Crystal record: CuPdAs (P4/nmm)

This crystal was derived from RhPdAs (P4/nmm) by replacing Rh by Cu.

Method
r2SCAN: meta-GGA DFT, gave the structure
HSE06: hybrid DFT, relaxed for itself

Computing times, on virtual CPUs of a shared AMD EPYC server
Method | k-points | One run
r2SCAN | 9×9×6 | 42 s on 1 CPU
r2SCAN+SOC | 9×9×6 | 87 s on 1 CPU
HSE06 | 7×7×5 | 42 s on 4 CPUs
HISS | 7×7×5 | 34 s on 4 CPUs
PBEsol+DMFT (w2dynamics) | 12×12×8 | not given
One run is the wall time to compute the 6-atom cell from scratch, at fixed geometry with those k-points, plus any analysis of its bands, orbitals and charges, which differs between methods. DMFT's k-points and times are for primitive cells, which can have fewer atoms, and one run covers its bands and all the iterations of its loop.

A machine-learned potential finds that this structure, once disturbed, distorts and gains at least 28 meV per atom. The plasma energy is the unscreened one, from the bands' slopes on the Fermi surface, which was sampled on a fine grid of its own, and not on the k-mesh. It is not the plasmon's energy, which is shifted by transitions between bands. Among metals that have been measured, Drude fits to optical data mostly come within 10% of such values for simple and noble metals. They are up to about 40% lower for transition metals and their compounds, and lower still for strongly correlated ones. The mean over directions is a root mean square. The product ρλ of resistivity and mean free path follows from the Fermi surface alone, which was sampled on a fine grid of its own, and not on the k-mesh. It assumes one mean free path λ for all electrons, and gives neither ρ nor λ by itself. The smaller it is, the less resistivity a thin film's or wire's surfaces add. As a guide to real films it is rough: among metals that have been measured, fits to resistivity against thickness match it for some, and are larger for most, at times tenfold. The mean over directions is a harmonic one. HSE06 tends to make a metal's bands too wide and its moments too large, so a GGA is often nearer to measurement.

Structure
The crystal is tetragonal (P4/nmm). Its primitive cell in JSON:
{"lattice_angstrom": [[3.773, 0.0, 0.0], [0.0, 3.773, 0.0], [0.0, 0.0, 6.276]], "species": ["As", "As", "Cu", "Cu", "Pd", "Pd"], "fractional": [[0.5, 0.0, 0.7215], [0.0, 0.5, 0.2785], [0.0, 0.0, 0.0], [0.5, 0.5, 0.0], [0.5, 0.0, 0.3135], [0.0, 0.5, 0.6865]]}

Properties
Formation energy (eV/atom): r2SCAN gives −0.143, HSE06 gives −0.238
Volume per atom (Å³): r2SCAN gives 14.89, HSE06 gives 14.92
Drude plasma energy (mean over directions), in eV: r2SCAN gives 6.86
Resistivity times mean free path, ρλ (mean over directions), in 10⁻¹⁶ Ω m²: r2SCAN gives 8.44

It has no band gap in r2SCAN, and the states at the Fermi level are mainly As p and Pd d. It has none in HSE06 or HISS either. Dynamical mean-field theory (PBEsol+DMFT in w2dynamics; U = 5.1 eV and J = 0.7 eV on Pd d; a static U of 2 eV on As p) describes the paramagnet at 600 K. Such results depend on U and J, and some true Mott insulators stay metals. The paramagnet is a Fermi liquid. It has a mass enhancement of 1.0 and no large unscreened d moment.

Stability
At 0 K, PBEsol in a DFT program finds it unstable against strain.